Relaxed structures: Pd4Si

In Pd4Si, every Pd atom was replaced by Cu, Zn or Ag. Each began in the structure of Pd4Si, and the atoms and the lattice relaxed within its symmetry.

Pd4Si (Cmmm), relaxed in optPBE-vdW (VASP):
{"group": "Cmmm", "cell": {"a": 4.023, "b": 9.958, "c": 3.926}, "sites": [["Pd", "4i", 0, 0.3565, 0], ["Pd", "4j", 0, 0.1452, 0.5], ["Si", "2a", 0, 0, 0]]}

Pd4Si (Cmmm), relaxed in LDA (GPAW):
{"group": "Cmmm", "cell": {"a": 3.921, "b": 9.685, "c": 3.822}, "sites": [["Pd", "4i", 0, 0.3555, 0], ["Pd", "4j", 0, 0.1466, 0.5], ["Si", "2a", 0, 0, 0]]}

Pd4Si (Cmmm), relaxed in r2SCAN+SOC (our DFT code):
{"group": "Cmmm", "cell": {"a": 3.978, "b": 9.825, "c": 3.878}, "sites": [["Pd", "4i", 0, 0.3568, 0], ["Pd", "4j", 0, 0.1452, 0.5], ["Si", "2a", 0, 0, 0]]}

Pd4Si (Cmmm), relaxed in HSE03 (our DFT code):
{"group": "Cmmm", "cell": {"a": 3.98, "b": 9.844, "c": 3.867}, "sites": [["Pd", "4i", 0, 0.3575, 0], ["Pd", "4j", 0, 0.1442, 0.5], ["Si", "2a", 0, 0, 0]]}

Pd4Si (Cmmm), relaxed in HSE06 (our DFT code):
{"group": "Cmmm", "cell": {"a": 3.98, "b": 9.84, "c": 3.86}, "sites": [["Pd", "4i", 0, 0.3576, 0], ["Pd", "4j", 0, 0.1442, 0.5], ["Si", "2a", 0, 0, 0]]}

Cu4Si (Cmmm), relaxed in PBEsol (our DFT code):
{"group": "Cmmm", "cell": {"a": 3.866, "b": 8.428, "c": 3.892}, "sites": [["Cu", "4i", 0, 0.3434, 0], ["Cu", "4j", 0, 0.1524, 0.5], ["Si", "2a", 0, 0, 0]]}

Cu4Si (Cmmm), relaxed in r2SCAN+SOC (our DFT code):
{"group": "Cmmm", "cell": {"a": 3.892, "b": 8.404, "c": 3.921}, "sites": [["Cu", "4i", 0, 0.3429, 0], ["Cu", "4j", 0, 0.1521, 0.5], ["Si", "2a", 0, 0, 0]]}

Cu4Si (Cmmm), relaxed in HSE06 (our DFT code):
{"group": "Cmmm", "cell": {"a": 3.988, "b": 8.277, "c": 4.044}, "sites": [["Cu", "4i", 0, 0.3429, 0], ["Cu", "4j", 0, 0.1511, 0.5], ["Si", "2a", 0, 0, 0]]}

Zn4Si (Cmmm), relaxed in PBEsol (our DFT code):
{"group": "Cmmm", "cell": {"a": 3.95, "b": 10.34, "c": 3.817}, "sites": [["Si", "2a", 0, 0, 0], ["Zn", "4i", 0, 0.3522, 0], ["Zn", "4j", 0, 0.1656, 0.5]]}

Zn4Si (Cmmm), relaxed in r2SCAN+SOC (our DFT code):
{"group": "Cmmm", "cell": {"a": 3.976, "b": 10.361, "c": 3.84}, "sites": [["Si", "2a", 0, 0, 0], ["Zn", "4i", 0, 0.3539, 0], ["Zn", "4j", 0, 0.1662, 0.5]]}

Zn4Si (Cmmm), relaxed in HSE06 (our DFT code):
{"group": "Cmmm", "cell": {"a": 4.067, "b": 10.445, "c": 3.89}, "sites": [["Si", "2a", 0, 0, 0], ["Zn", "4i", 0, 0.3567, 0], ["Zn", "4j", 0, 0.1656, 0.5]]}

Ag4Si (Cmmm), relaxed in PBEsol (our DFT code):
{"group": "Cmmm", "cell": {"a": 4.241, "b": 9.53, "c": 4.268}, "sites": [["Ag", "4i", 0, 0.35, 0], ["Ag", "4j", 0, 0.1476, 0.5], ["Si", "2a", 0, 0, 0]]}

Ag4Si (Cmmm), relaxed in optPBE-vdW (VASP):
{"group": "Cmmm", "cell": {"a": 4.358, "b": 9.756, "c": 4.38}, "sites": [["Ag", "4i", 0, 0.3502, 0], ["Ag", "4j", 0, 0.1479, 0.5], ["Si", "2a", 0, 0, 0]]}

Ag4Si (Cmmm), relaxed in LDA (GPAW):
{"group": "Cmmm", "cell": {"a": 4.193, "b": 9.434, "c": 4.217}, "sites": [["Ag", "4i", 0, 0.3497, 0], ["Ag", "4j", 0, 0.1482, 0.5], ["Si", "2a", 0, 0, 0]]}

Ag4Si (Cmmm), relaxed in r2SCAN+SOC (our DFT code):
{"group": "Cmmm", "cell": {"a": 4.298, "b": 9.588, "c": 4.33}, "sites": [["Ag", "4i", 0, 0.3498, 0], ["Ag", "4j", 0, 0.1475, 0.5], ["Si", "2a", 0, 0, 0]]}

Ag4Si (Cmmm), relaxed in HSE03 (our DFT code):
{"group": "Cmmm", "cell": {"a": 4.326, "b": 9.621, "c": 4.376}, "sites": [["Ag", "4i", 0, 0.3501, 0], ["Ag", "4j", 0, 0.1469, 0.5], ["Si", "2a", 0, 0, 0]]}

Ag4Si (Cmmm), relaxed in HSE06 (our DFT code):
{"group": "Cmmm", "cell": {"a": 4.322, "b": 9.61, "c": 4.373}, "sites": [["Ag", "4i", 0, 0.3501, 0], ["Ag", "4j", 0, 0.1468, 0.5], ["Si", "2a", 0, 0, 0]]}

Ag4Si (Cmmm), held on the lattice of Pd4Si, relaxed in r2SCAN (our DFT code):
{"group": "Cmmm", "cell": {"a": 3.977, "b": 9.826, "c": 3.878}, "sites": [["Ag", "4i", 0, 0.352, 0], ["Ag", "4j", 0, 0.1487, 0.5], ["Si", "2a", 0, 0, 0]]}

Ag4Si (Cmmm), held on the lattice of Pd4Si, relaxed in PBEsol (our DFT code):
{"group": "Cmmm", "cell": {"a": 3.952, "b": 9.743, "c": 3.858}, "sites": [["Ag", "4i", 0, 0.3522, 0], ["Ag", "4j", 0, 0.1489, 0.5], ["Si", "2a", 0, 0, 0]]}

Ag4Si (Cmmm), held on the lattice of Pd4Si, relaxed in r2SCAN+SOC (our DFT code):
{"group": "Cmmm", "cell": {"a": 3.978, "b": 9.825, "c": 3.879}, "sites": [["Ag", "4i", 0, 0.3521, 0], ["Ag", "4j", 0, 0.1487, 0.5], ["Si", "2a", 0, 0, 0]]}

Ag4Si (Cmmm), held on the lattice of Pd4Si, relaxed in HSE06 (our DFT code):
{"group": "Cmmm", "cell": {"a": 3.98, "b": 9.84, "c": 3.86}, "sites": [["Ag", "4i", 0, 0.3523, 0], ["Ag", "4j", 0, 0.1485, 0.5], ["Si", "2a", 0, 0, 0]]}
